Computed properties of GaAlTe3 (Imma)

This crystal was built from GaAlS3 (Imma; itself made from LaAlO3 by substitution) by replacing S by Te.

GPAW relaxed the cell in PBEsol, with GPAW's PBE PAW data sets, plane waves to 450 eV, Gaussian smearing of 0.1 eV. A copy was also relaxed with the machine-learned potential PET-OMat-S.

Computing times, on virtual CPUs of a shared server
Method | k-points | One run
PBEsol (GPAW) | 7×7×7 | 4.2 min on 2 CPUs
r2SCAN+rVV10 (VASP) | 7×7×7 | not given
PET-OMat-S | n/a | under 1 s on 1 CPU
One run is the wall time to compute the 10-atom cell from scratch, at fixed geometry with those k-points, plus any analysis of its bands, orbitals and charges, which differs between methods.

A machine-learned potential finds that this structure, once disturbed, distorts and gains at least 205 meV per atom. The density of states is a broadened average over interpolated bands, and can be 20% or more from the value at the Fermi level itself.

data_GaAlTe3
_symmetry_space_group_name_H-M 'Imma'
_symmetry_Int_Tables_number 74
_cell_length_a 7.488
_cell_length_b 11.241
_cell_length_c 6.544
_cell_angle_alpha 90
_cell_angle_beta 90
_cell_angle_gamma 90
loop_
_atom_site_label
_atom_site_fract_x
_atom_site_fract_y
_atom_site_fract_z
Al1 0 0 0.5
Te1 0.25 0.089 0.25
Te2 0 0.25 0.6808
Ga1 0 0.25 0.0851

At 0 K, PET-OMat-S finds it unstable, with imaginary vibration at the zone centre (down to 144i cm⁻¹).

Formation energy (eV/atom): PBEsol gives −0.155, PET-OMat-S gives −0.172
Volume per atom (Å³): PBEsol gives 27.54, PET-OMat-S gives 29.20
Density of states at E_F (states/eV per atom): PBEsol gives 0.29

It has no band gap in PBEsol, and the states at the Fermi level are mainly Te p.